Tetragonal ScAgOSe from first principles

ScAgOSe was modelled from GdAgSSe (I41md; itself made from GdAgSe2 by substitution) by replacing S by O, then replacing Gd by Sc.

How was it computed?
The geometry is from PBEsol (VASP, 520 eV cutoff) under symmetry constraints. Values from the machine-learned potential MACE-MPA-0+D3(BJ) follow a separate relaxation.

Computing times, on virtual CPUs of a shared server
Method | k-points | One run
PBEsol (VASP) | 7×7×7 | 1.7 min on 4 CPUs
MACE-MPA-0+D3(BJ) | n/a | under 1 s on 1 CPU
One run is the wall time to compute the 8-atom cell from scratch, at fixed geometry with those k-points, plus any analysis of its bands, orbitals and charges, which differs between methods.

A machine-learned potential finds that this structure, once disturbed, distorts and gains at least 226 meV per atom.

Where are the atoms?
The crystal is tetragonal (I41md). Its primitive cell in POSCAR format:
ScAgOSe
1.0
-2.5706 2.5706 5.1402
2.5706 -2.5706 5.1402
2.5706 2.5706 -5.1402
O Se Ag Sc
2 2 2 2
Direct
0.218 0.218 0
0.968 0.468 0.5
0.7503 0.7503 0
0.5003 0.0003 0.5
0.4588 0.4588 0
0.2088 0.7088 0.5
0.0328 0.0328 0
0.7828 0.2828 0.5

What does the calculation predict?
Property | PBEsol | MACE-MPA-0+D3(BJ)
Band gap (eV) | 0.99 | n/a
Formation energy (eV/atom) | −1.405 | −1.480
Volume per atom (Å³) | 16.98 | 17.23

In PBEsol the gap is indirect; the valence edge is mainly Ag d, O p and Se p.

What is known of its stability?
At 0 K, MACE-MPA-0+D3(BJ) finds it unstable, with imaginary vibration at the zone centre (down to 242i cm⁻¹).